Crystal record: Ga4P2AsSb (Cm)

Ga4P2AsSb was built from In4P2AsSb (Cm; itself made from In2AsSb by substitution) by replacing In by Ga.

Method
Structure relaxed by PBEsol in our DFT code. Also run on that structure: the hybrid HSE06 (our DFT code). Relaxed separately: the machine-learned potential PET-OMAD-S.

Computing times, on virtual CPUs of a shared Intel Xeon (Granite Rapids) server
Method | k-points | One run
PBEsol (our DFT code) | 6×6×4 | 3.4 min on 1 CPU
r2SCAN (VASP) | 6×6×4 | not given
HSE06 (our DFT code) | 4×4×2 | 9 min on 1 CPU
PET-OMAD-S | n/a | under 1 s on 1 CPU
One run is the wall time to compute the 8-atom cell from scratch, at fixed geometry with those k-points, plus any analysis of its bands, orbitals and charges, which differs between methods.

The formation energy's elemental references include orthorhombic P.

Structure
{"space_group": "Cm (No. 8)", "abc_angstrom": [13.253, 4.003, 6.935], "angles": [90, 100.06, 90], "sites": [["P", "2a", 0.3093, 0, 0.4289], ["P", "2a", 0.5625, 0, 0.1899], ["As", "2a", 0.8154, 0, 0.9466], ["Ga", "2a", 0.0025, 0, 0.0217], ["Ga", "2a", 0.2629, 0, 0.7459], ["Ga", "2a", 0.49, 0, 0.4746], ["Ga", "2a", 0.7447, 0, 0.2571], ["Sb", "2a", 0.0628, 0, 0.6855]]}

Properties
Property | Method and value
Band gap (eV) | PBEsol gives 0.22, HSE06 gives 1.08
Formation energy (eV/atom) | PBEsol gives −0.276, PET-OMAD-S gives −0.280
Volume per atom (Å³) | PBEsol gives 22.64, PET-OMAD-S gives 22.60
Bulk modulus (GPa) | PBEsol gives 70, PET-OMAD-S gives 66

The PBEsol gap is so narrow that the bands may be crossed or inverted. The tight-binding model GFN1-xTB disagrees on the volume per atom, giving 24.28 Å³.

Stability
At 0 K, PBEsol finds no imaginary vibration at the zone centre.